Relaxed structures: Pb5Sn2S4Se3

In Pb5Sn2S4Se3, one S atom in 8 (site 1 of 4) was replaced by P or As. All runs used one cell of 28 atoms, in which the atoms and the lattice relaxed.

Pb5Sn2S4Se3 (C2), relaxed in PBEsol (our DFT code):
{"group": "C2", "cell": {"a": 7.267, "b": 29.425, "c": 4.194, "beta": 125.1}, "sites": [["Pb", "2a", 0, 0.1428, 0], ["Pb", "2a", 0, 0.2901, 0], ["Pb", "2a", 0, 0.4287, 0], ["Pb", "2a", 0, 0.5702, 0], ["Pb", "2a", 0, 0.9943, 0], ["S", "2b", 0, 0.3592, 0.5], ["S", "2b", 0, 0.4997, 0.5], ["S", "2b", 0, 0.787, 0.5], ["S", "2b", 0, 0.9221, 0.5], ["Se", "2b", 0, 0.0673, 0.5], ["Se", "2b", 0, 0.2161, 0.5], ["Se", "2b", 0, 0.6471, 0.5], ["Sn", "2a", 0, 0.7192, 0], ["Sn", "2a", 0, 0.8561, 0]]}

Pb5Sn2S4Se3 (C2), relaxed in rev-vdW-DF2 (CP2K):
{"group": "C2", "cell": {"a": 7.464, "b": 30.161, "c": 4.302, "beta": 125.19}, "sites": [["Pb", "2a", 0, 0.1435, 0], ["Pb", "2a", 0, 0.29, 0], ["Pb", "2a", 0, 0.4283, 0], ["Pb", "2a", 0, 0.5697, 0], ["Pb", "2a", 0, 0.9952, 0], ["S", "2b", 0, 0.3587, 0.5], ["S", "2b", 0, 0.4987, 0.5], ["S", "2b", 0, 0.7871, 0.5], ["S", "2b", 0, 0.9236, 0.5], ["Se", "2b", 0, 0.0682, 0.5], ["Se", "2b", 0, 0.2162, 0.5], ["Se", "2b", 0, 0.6456, 0.5], ["Sn", "2a", 0, 0.7188, 0], ["Sn", "2a", 0, 0.8566, 0]]}

P substituting for S (site 1 of 4) in Pb5Sn2S4Se3 (C2), 1 in 8, relaxed in PBEsol (our DFT code):
28
Lattice="4.1593 5.9346 0 4.1572 -5.9331 0 -2.0796 -2.9673 -14.7679" pbc="T T T"
S 2.079 0 -14.754
S 2.078 -5.933 -14.734
Pb 2.073 -2.972 -14.577
Pb 2.085 2.973 -14.577
Pb -0.002 -0.024 -12.669
Pb 4.16 0.025 -12.669
S -0.001 -2.967 -12.506
S 4.158 -2.966 -12.441
S 2.078 -5.933 -10.612
S 2.079 0 -10.606
Sn 2.129 -2.964 -10.461
Sn 6.187 -2.968 -10.461
Pb 4.157 -5.875 -8.581
Pb 4.158 -0.057 -8.581
P 4.158 -2.966 -8.459
S -0.001 -2.967 -8.432
Sn 2.118 -2.965 -6.568
Sn 6.198 -2.967 -6.568
Se 2.079 0 -6.378
Se 6.237 0.001 -6.372
Se 4.158 -2.966 -4.363
Se 4.159 2.968 -4.318
Pb -0.001 -0.011 -4.21
Pb 4.159 0.012 -4.21
Pb 2.07 -2.97 -2.107
Pb 2.088 2.971 -2.107
Se 2.079 0 -1.973
Se 6.237 0.001 -1.997

P substituting for S (site 1 of 4) in Pb5Sn2S4Se3 (C2), 1 in 8, relaxed in rev-vdW-DF2 (CP2K):
28
Lattice="4.2644 6.0847 0 4.2612 -6.0824 0 -2.1322 -3.0423 -15.1172" pbc="T T T"
S 2.13 -6.083 -15.062
S 2.131 0.001 -15.087
Pb 2.123 -3.046 -14.943
Pb 2.14 3.048 -14.943
Pb -0.002 -0.022 -12.961
Pb 4.265 0.023 -12.961
S -0.001 -3.042 -12.829
S 4.262 -3.041 -12.762
S 2.13 -6.083 -10.854
S 2.131 0.001 -10.845
Sn 2.182 -3.039 -10.72
Sn 6.342 -3.042 -10.72
Pb 4.261 -6.029 -8.78
Pb 4.263 -0.052 -8.78
P 4.262 -3.041 -8.66
S -0.001 -3.042 -8.64
Sn 2.177 -3.04 -6.72
Sn 6.347 -3.041 -6.72
Se 2.131 0.001 -6.528
Se 6.394 0.002 -6.519
Se 4.262 -3.041 -4.434
Se 4.264 3.043 -4.379
Pb -0.001 -0.012 -4.323
Pb 4.264 0.013 -4.323
Pb 2.121 -3.045 -2.146
Se 6.394 0.002 -2.056
Pb 2.142 3.046 -2.146
Se 2.131 0.001 -2.033

As substituting for S (site 1 of 4) in Pb5Sn2S4Se3 (C2), 1 in 8, relaxed in PBEsol (our DFT code):
28
Lattice="4.1762 5.9444 0 4.1726 -5.9418 0 -2.0881 -2.9722 -14.7868" pbc="T T T"
S 2.085 -5.942 -14.757
S 2.087 0.001 -14.765
Pb 2.08 -2.974 -14.619
Pb 2.094 2.975 -14.619
Pb 0 -0.02 -12.69
Pb 4.174 0.022 -12.69
S -0.001 -2.972 -12.533
S 4.174 -2.97 -12.461
S 2.085 -5.942 -10.635
S 2.087 0.001 -10.634
Sn 2.122 -2.971 -10.529
Sn 6.225 -2.97 -10.529
Pb 4.173 -5.927 -8.603
Pb 4.174 -0.013 -8.603
As 4.174 -2.97 -8.453
S -0.001 -2.972 -8.401
Sn 2.078 -2.969 -6.534
Sn 2.096 2.97 -6.534
Se 2.087 0.001 -6.376
Se 6.262 0.002 -6.373
Se 4.174 -2.97 -4.341
Se 4.175 2.973 -4.307
Pb -0.001 -0.001 -4.222
Pb 4.175 0.002 -4.222
Pb 2.086 -2.975 -2.095
Pb 6.261 -2.966 -2.095
Se 2.087 0.001 -1.973
Se 6.262 0.002 -1.996

As substituting for S (site 1 of 4) in Pb5Sn2S4Se3 (C2), 1 in 8, relaxed in rev-vdW-DF2 (CP2K):
28
Lattice="4.2788 6.0912 0 4.2813 -6.0929 0 -2.1394 -3.0456 -15.1346" pbc="T T T"
S 2.141 -6.092 -15.079
S 2.14 0 -15.096
Pb 2.133 -3.048 -14.979
Pb 2.147 3.047 -14.979
Pb -0.003 -0.013 -12.981
Pb 4.283 0.013 -12.981
S 0.001 -3.046 -12.859
S 4.281 -3.047 -12.789
S 2.141 -6.092 -10.871
S 2.14 0 -10.865
Sn 2.172 -3.045 -10.779
Sn 6.389 -3.049 -10.779
Pb 4.282 -6.084 -8.797
Pb 4.279 -0.009 -8.797
As 4.281 -3.047 -8.665
S 0.001 -3.046 -8.637
Sn 2.146 -3.045 -6.682
Sn 6.415 -3.049 -6.682
Se 2.14 0 -6.526
Se 6.42 -0.001 -6.519
Se 4.281 -3.047 -4.414
Se 4.279 3.045 -4.364
Pb -0.002 -0.001 -4.335
Pb 4.282 0 -4.335
Pb 2.135 -3.05 -2.136
Se 6.42 -0.001 -2.058
Pb 2.145 3.049 -2.136
Se 2.14 0 -2.036
